Relaxed structures: SnO

The amount of N in a sheet of SnO was varied, by putting it in place of one O atom in cells of 36, 16 and 8 atoms. In each cell the atoms and the in-plane lattice relaxed.

A sheet of SnO, relaxed in WC (Quantum ESPRESSO):
4
Lattice="3.802 0 0 0 3.802 0 0 0 15.3199" pbc="T T F"
Sn 1.901 0 6.486
O 0 0 7.66
O 1.901 1.901 7.66
Sn 0 1.901 8.834

N substituting for O in a sheet of SnO, 5.56% N, relaxed in r2SCAN (VASP):
36
Lattice="11.3733 0 0 0 11.3733 0 0 0 15.3199" pbc="T T F"
Sn 5.703 3.828 6.458
Sn 9.461 3.828 6.458
Sn 1.896 7.582 6.534
Sn 5.697 7.582 6.484
Sn 9.467 7.582 6.484
Sn 5.703 11.337 6.458
Sn 9.461 11.337 6.458
Sn 1.896 3.797 6.577
Sn 1.896 11.368 6.577
O 5.682 1.896 7.578
O 9.482 1.896 7.578
O 7.582 3.797 7.643
O 7.582 11.367 7.643
N 1.896 1.896 7.66
O 3.846 3.846 7.66
O 11.318 3.846 7.66
O 1.896 5.682 7.742
O 5.71 5.71 7.66
O 9.454 5.71 7.66
O 3.797 7.582 7.677
O 7.582 7.582 7.66
O 11.367 7.582 7.677
O 1.896 9.482 7.742
O 5.71 9.454 7.66
O 9.454 9.454 7.66
O 3.846 11.318 7.66
O 11.318 11.318 7.66
Sn 3.797 1.896 8.743
Sn 11.368 1.896 8.743
Sn 7.582 1.896 8.786
Sn 7.582 5.697 8.836
Sn 7.582 9.467 8.836
Sn 3.828 5.703 8.862
Sn 11.337 5.703 8.862
Sn 3.828 9.461 8.862
Sn 11.337 9.461 8.862

N substituting for O in a sheet of SnO, 5.56% N, relaxed in PBEsol (VASP):
36
Lattice="11.3882 0 0 0 11.3882 0 0 0 15.3199" pbc="T T F"
Sn 5.713 3.835 6.457
Sn 9.471 3.835 6.457
Sn 1.898 7.592 6.535
Sn 5.706 7.592 6.481
Sn 9.478 7.592 6.481
Sn 5.713 11.349 6.457
Sn 9.471 11.349 6.457
Sn 1.898 3.802 6.581
Sn 1.898 11.382 6.581
O 5.692 1.898 7.572
O 9.493 1.898 7.572
O 7.592 3.805 7.646
O 7.592 11.379 7.646
N 1.898 1.898 7.66
O 3.851 3.851 7.66
O 11.334 3.851 7.66
O 1.898 5.692 7.748
O 5.718 5.718 7.66
O 9.466 5.718 7.66
O 3.805 7.592 7.674
O 7.592 7.592 7.66
O 11.379 7.592 7.674
O 1.898 9.493 7.748
O 5.718 9.466 7.66
O 9.466 9.466 7.66
O 3.851 11.334 7.66
O 11.334 11.334 7.66
Sn 3.802 1.898 8.739
Sn 11.382 1.898 8.739
Sn 7.592 1.898 8.785
Sn 7.592 5.706 8.838
Sn 7.592 9.478 8.838
Sn 3.835 5.713 8.863
Sn 11.349 5.713 8.863
Sn 3.835 9.471 8.863
Sn 11.349 9.471 8.863

N substituting for O in a sheet of SnO, 5.56% N, relaxed in LDA (CP2K):
36
Lattice="11.2786 0 0 0 11.2786 0 0 0 15.3199" pbc="T T F"
Sn 5.658 3.797 6.468
Sn 9.38 3.797 6.468
Sn 1.88 7.519 6.539
Sn 5.652 7.519 6.49
Sn 9.386 7.519 6.49
Sn 5.658 11.241 6.468
Sn 9.38 11.241 6.468
Sn 1.88 3.762 6.588
Sn 1.88 11.276 6.588
O 5.634 1.88 7.575
O 9.404 1.88 7.575
O 7.519 3.765 7.649
O 7.519 11.273 7.649
N 1.88 1.88 7.66
O 3.815 3.815 7.66
O 11.223 3.815 7.66
O 1.88 5.634 7.745
O 5.664 5.664 7.66
O 9.374 5.664 7.66
O 3.765 7.519 7.671
O 7.519 7.519 7.66
O 11.273 7.519 7.671
O 1.88 9.404 7.745
O 5.664 9.374 7.66
O 9.374 9.374 7.66
O 3.815 11.223 7.66
O 11.223 11.223 7.66
Sn 3.762 1.88 8.732
Sn 11.276 1.88 8.732
Sn 7.519 1.88 8.781
Sn 7.519 5.652 8.83
Sn 7.519 9.386 8.83
Sn 3.797 5.658 8.852
Sn 11.241 5.658 8.852
Sn 3.797 9.38 8.852
Sn 11.241 9.38 8.852

N substituting for O in a sheet of SnO, 12.5% N, relaxed in r2SCAN (VASP):
16
Lattice="7.6084 0 0 0 7.6084 0 0 0 15.3199" pbc="T T F"
Sn 5.706 3.857 6.442
Sn 5.706 7.556 6.442
Sn 1.902 3.821 6.594
Sn 1.902 7.591 6.594
O 5.706 1.902 7.521
N 1.902 1.902 7.66
O 3.851 3.851 7.66
O 7.561 3.851 7.66
O 5.706 5.706 7.66
O 3.851 7.561 7.66
O 7.561 7.561 7.66
O 1.902 5.706 7.798
Sn 3.821 1.902 8.726
Sn 7.591 1.902 8.726
Sn 3.857 5.706 8.878
Sn 7.556 5.706 8.878

N substituting for O in a sheet of SnO, 12.5% N, relaxed in PBEsol (VASP):
16
Lattice="7.6171 0 0 0 7.6171 0 0 0 15.3199" pbc="T T F"
Sn 5.713 3.866 6.436
Sn 5.713 7.56 6.436
Sn 1.904 3.829 6.6
Sn 1.904 7.597 6.6
O 5.713 1.904 7.505
N 1.904 1.904 7.66
O 3.856 3.856 7.66
O 7.569 3.856 7.66
O 5.713 5.713 7.66
O 3.856 7.569 7.66
O 7.569 7.569 7.66
O 1.904 5.713 7.815
Sn 3.829 1.904 8.72
Sn 7.597 1.904 8.72
Sn 3.866 5.713 8.884
Sn 7.56 5.713 8.884

N substituting for O in a sheet of SnO, 12.5% N, relaxed in LDA (CP2K):
16
Lattice="7.546 0 0 0 7.546 0 0 0 15.3199" pbc="T T F"
Sn 5.66 3.828 6.448
Sn 5.66 7.491 6.448
Sn 1.887 3.788 6.607
Sn 1.887 7.531 6.607
O 5.66 1.887 7.511
N 1.887 1.887 7.66
O 3.821 3.821 7.66
O 7.498 3.821 7.66
O 5.66 5.66 7.66
O 3.821 7.498 7.66
O 7.498 7.498 7.66
O 1.887 5.66 7.809
Sn 3.788 1.887 8.713
Sn 7.531 1.887 8.713
Sn 3.828 5.66 8.872
Sn 7.491 5.66 8.872

N substituting for O in a sheet of SnO, 25% N, relaxed in r2SCAN (VASP):
8
Lattice="-3.8521 3.8521 0 -3.8521 -3.8521 0 0 0 15.3199" pbc="T T F"
Sn -5.778 0.037 6.559
Sn -1.926 -0.037 6.559
N -1.926 -1.926 7.66
O -3.852 0 7.66
O 0 0 7.66
O -1.926 1.926 7.66
Sn -3.815 -1.926 8.761
Sn -3.889 1.926 8.761

N substituting for O in a sheet of SnO, 25% N, relaxed in PBEsol (VASP):
8
Lattice="-3.8575 3.8575 0 -3.8575 -3.8575 0 0 0 15.3199" pbc="T T F"
Sn -5.786 0.038 6.56
Sn -1.929 -0.038 6.56
N -1.929 -1.929 7.66
O -3.858 0 7.66
O 0 0 7.66
O -1.929 1.929 7.66
Sn -3.82 -1.929 8.76
Sn -3.895 1.929 8.76

N substituting for O in a sheet of SnO, 25% N, relaxed in WC (Quantum ESPRESSO):
8
Lattice="-3.8787 3.8787 0 -3.8787 -3.8787 0 0 0 15.3199" pbc="T T F"
Sn -5.818 0.036 6.563
Sn -1.939 -0.036 6.563
N -1.939 -1.939 7.66
O -3.879 0 7.66
O 0 0 7.66
O -1.939 1.939 7.66
Sn -3.843 -1.939 8.757
Sn -3.915 1.939 8.757

N substituting for O in a sheet of SnO, 25% N, relaxed in LDA (CP2K):
8
Lattice="-3.8199 3.8199 0 -3.8199 -3.8199 0 0 0 15.3199" pbc="T T F"
Sn -5.73 0.04 6.569
Sn -1.91 -0.04 6.569
N -1.91 -1.91 7.66
O -3.82 0 7.66
O 0 0 7.66
O -1.91 1.91 7.66
Sn -3.78 -1.91 8.751
Sn -3.86 1.91 8.751
